Computed properties of RuCoIr (P3m1)

This crystal was derived from RuCo2 (P-3m1; itself made from Co by substitution) by replacing 50% of the Co by Rh in an ordered pattern, then replacing Rh by Ir.

We optimised the atoms and lattice with plane-wave PBEsol in VASP, keeping the symmetry. For comparison we relaxed it with the machine-learned potential MACE-MPA-0.

Computing times, on virtual CPUs of a shared server
Method | k-points | One run
PBEsol (VASP) | 16×16×6 | 3.1 min on 1 CPU
MACE-MPA-0 | n/a | under 1 s on 1 CPU
One run is the wall time to compute the 3-atom cell from scratch, at fixed geometry with those k-points, plus any analysis of its bands, orbitals and charges, which differs between methods.

The density of states is a broadened average over interpolated bands, and can be 20% or more from the value at the Fermi level itself. The Fermi velocity is from interpolated bands, which at times puts it 10 to 20% too low. Bulk RuCoIr was computed with parallel spins. At its relaxed geometry under PBEsol, the lower of two antiparallel starts ends about 15 meV per magnetic atom lower, so the moment, gap and stability given are not the ground state's.

data_RuCoIr
_symmetry_space_group_name_H-M 'P3m1'
_symmetry_Int_Tables_number 156
_cell_length_a 2.643
_cell_length_b 2.643
_cell_length_c 6.32
_cell_angle_alpha 90
_cell_angle_beta 90
_cell_angle_gamma 120
loop_
_atom_site_label
_atom_site_fract_x
_atom_site_fract_y
_atom_site_fract_z
Ir1 0.3333 0.6667 0.6605
Co1 0.6667 0.3333 0.3295
Ru1 0 0 0.01

Property | PBEsol | MACE-MPA-0
Formation energy (eV/atom) | 0.094 | 0.096
Spin moment per atom (μB) | 0.43 | n/a
Volume per atom (Å³) | 12.74 | 13.27
Bulk modulus (GPa) | n/a | 287
Density of states at E_F (states/eV per atom) | 1.20 | n/a
Mean Fermi velocity (10⁵ m/s) | 4.1 | n/a

It has no band gap in PBEsol, and the states at the Fermi level are mainly Co d, Ru d and Ir d.

At 0 K, MACE-MPA-0 finds no imaginary vibration in a supercell of 48 atoms. In PBEsol it is unstable against its elements.